Relaxed structures: HfGe2

Films of HfGe2 with (110) faces were cut to different thicknesses. Each has the bulk's composition, and bare surfaces. The in-plane lattice was held at the bulk's, and all atoms relaxed.

HfGe2 (Cmcm), relaxed in r2SCAN+D3(BJ):
{"group": "Cmcm", "cell": {"a": 3.769, "b": 14.946, "c": 3.732}, "sites": [["Ge", "4c", 0, 0.2502, 0.25], ["Ge", "4c", 0, 0.4408, 0.75], ["Hf", "4c", 0, 0.1063, 0.75]]}

The (110) surface of HfGe2 (Cmcm), 3.7 Å film, relaxed in r2SCAN:
6
Lattice="3.7462 0 0 0 7.7615 0 0 0 15.8965" pbc="T T F"
Ge 2.81 4.254 6.989
Hf 0.937 6.261 7.053
Ge 0.937 1.12 7.305
Ge 2.81 7.599 8.592
Hf 2.81 2.458 8.844
Ge 0.937 4.465 8.908

The (110) surface of HfGe2 (Cmcm), 3.7 Å film, relaxed in PBEsol:
6
Lattice="3.7462 0 0 0 7.612 0 0 0 15.8965" pbc="T T F"
Hf 0.937 6.143 6.938
Ge 2.81 4.107 7.008
Ge 0.937 1.163 7.394
Ge 2.81 7.388 8.502
Ge 0.937 4.444 8.889
Hf 2.81 2.408 8.958

The (110) surface of HfGe2 (Cmcm), 7.3 Å film, relaxed in r2SCAN:
12
Lattice="3.7462 0 0 0 7.7615 0 0 0 19.5592" pbc="T T F"
Hf 0.937 6.343 6.864
Ge 2.81 4.249 6.998
Ge 0.937 1.331 7.422
Ge 2.81 7.603 8.319
Ge 0.937 4.607 8.797
Hf 2.81 2.528 9.263
Hf 0.937 7.149 10.296
Ge 2.81 5.069 10.762
Ge 0.937 2.073 11.24
Ge 2.81 0.584 12.137
Ge 0.937 5.428 12.562
Hf 2.81 3.334 12.695

The (110) surface of HfGe2 (Cmcm), 7.3 Å film, relaxed in PBEsol:
12
Lattice="3.7462 0 0 0 7.612 0 0 0 19.5592" pbc="T T F"
Hf 0.937 6.159 6.824
Ge 2.81 4.09 7.026
Ge 0.937 1.334 7.449
Ge 2.81 7.382 8.259
Ge 0.937 4.483 8.827
Hf 2.81 2.419 9.337
Hf 0.937 7.072 10.222
Ge 2.81 5.007 10.732
Ge 0.937 2.108 11.301
Ge 2.81 0.544 12.111
Ge 0.937 5.4 12.533
Hf 2.81 3.331 12.735

The (110) surface of HfGe2 (Cmcm), 11.0 Å film, relaxed in r2SCAN:
18
Lattice="3.7462 0 0 0 7.7615 0 0 0 23.2219" pbc="T T F"
Hf 0.937 6.323 6.867
Ge 2.81 4.256 6.999
Ge 0.937 1.427 7.446
Ge 2.81 7.65 8.219
Ge 0.937 4.605 8.82
Hf 2.81 2.543 9.355
Hf 0.937 7.214 10.209
Ge 2.81 5.105 10.737
Ge 0.937 2.284 11.351
Ge 2.81 0.589 11.87
Ge 0.937 5.529 12.485
Hf 2.81 3.421 13.013
Hf 0.937 0.33 13.866
Ge 2.81 6.029 14.402
Ge 0.937 2.984 15.003
Ge 2.81 1.445 15.776
Ge 0.937 6.378 16.223
Hf 2.81 4.312 16.355

The (110) surface of HfGe2 (Cmcm), 11.0 Å film, relaxed in PBEsol:
18
Lattice="3.7462 0 0 0 7.612 0 0 0 23.2219" pbc="T T F"
Hf 0.937 6.141 6.843
Ge 2.81 4.089 7.021
Ge 0.937 1.404 7.461
Ge 2.81 7.425 8.206
Ge 0.937 4.48 8.853
Hf 2.81 2.438 9.388
Hf 0.937 7.081 10.187
Ge 2.81 4.998 10.729
Ge 0.937 2.27 11.364
Ge 2.81 0.547 11.858
Ge 0.937 5.431 12.493
Hf 2.81 3.348 13.035
Hf 0.937 0.379 13.833
Ge 2.81 5.95 14.369
Ge 0.937 3.004 15.016
Ge 2.81 1.413 15.761
Ge 0.937 6.34 16.201
Hf 2.81 4.289 16.379

The (110) surface of HfGe2 (Cmcm), 14.7 Å film, relaxed in r2SCAN:
24
Lattice="3.7462 0 0 0 7.7615 0 0 0 26.8847" pbc="T T F"
Hf 0.937 6.345 6.861
Ge 2.81 4.282 6.989
Ge 0.937 1.446 7.428
Ge 2.81 7.671 8.22
Ge 0.937 4.628 8.822
Hf 2.81 2.567 9.341
Hf 0.937 7.226 10.206
Ge 2.81 5.12 10.72
Ge 0.937 2.329 11.354
Ge 2.81 0.625 11.839
Ge 0.937 5.56 12.498
Hf 2.81 3.464 13.049
Hf 0.937 0.366 13.836
Ge 2.81 6.032 14.386
Ge 0.937 3.205 15.045
Ge 2.81 1.502 15.531
Ge 0.937 6.472 16.165
Hf 2.81 4.366 16.679
Hf 0.937 1.263 17.544
Ge 2.81 6.964 18.063
Ge 0.937 3.921 18.665
Ge 2.81 2.384 19.457
Ge 0.937 7.31 19.896
Hf 2.81 5.247 20.024

The (110) surface of HfGe2 (Cmcm), 14.7 Å film, relaxed in PBEsol:
24
Lattice="3.7462 0 0 0 7.612 0 0 0 26.8847" pbc="T T F"
Hf 0.937 6.149 6.849
Ge 2.81 4.103 7.016
Ge 0.937 1.414 7.448
Ge 2.81 7.439 8.214
Ge 0.937 4.484 8.857
Hf 2.81 2.446 9.388
Hf 0.937 7.084 10.192
Ge 2.81 5.001 10.718
Ge 0.937 2.291 11.372
Ge 2.81 0.562 11.845
Ge 0.937 5.444 12.505
Hf 2.81 3.375 13.06
Hf 0.937 0.381 13.824
Ge 2.81 5.924 14.38
Ge 0.937 3.195 15.039
Ge 2.81 1.465 15.513
Ge 0.937 6.368 16.167
Hf 2.81 4.285 16.693
Hf 0.937 1.311 17.497
Ge 2.81 6.884 18.028
Ge 0.937 3.929 18.671
Ge 2.81 2.343 19.437
Ge 0.937 7.266 19.869
Hf 2.81 5.219 20.036

The (110) surface of HfGe2 (Cmcm), 14.7 Å film, relaxed in r2SCAN+D3(BJ):
24
Lattice="3.7316 0 0 0 7.708 0 0 0 26.8847" pbc="T T F"
Hf 0.933 6.288 6.865
Ge 2.799 4.229 7.006
Ge 0.933 1.437 7.443
Ge 2.799 7.605 8.23
Ge 0.933 4.589 8.842
Hf 2.799 2.536 9.362
Hf 0.933 7.176 10.212
Ge 2.799 5.08 10.729
Ge 0.933 2.312 11.365
Ge 2.799 0.615 11.845
Ge 0.933 5.522 12.504
Hf 2.799 3.436 13.053
Hf 0.933 0.368 13.832
Ge 2.799 5.99 14.381
Ge 0.933 3.189 15.04
Ge 2.799 1.492 15.52
Ge 0.933 6.432 16.156
Hf 2.799 4.336 16.672
Hf 0.933 1.267 17.523
Ge 2.799 6.923 18.043
Ge 0.933 3.907 18.655
Ge 2.799 2.367 19.442
Ge 0.933 7.282 19.879
Hf 2.799 5.224 20.019
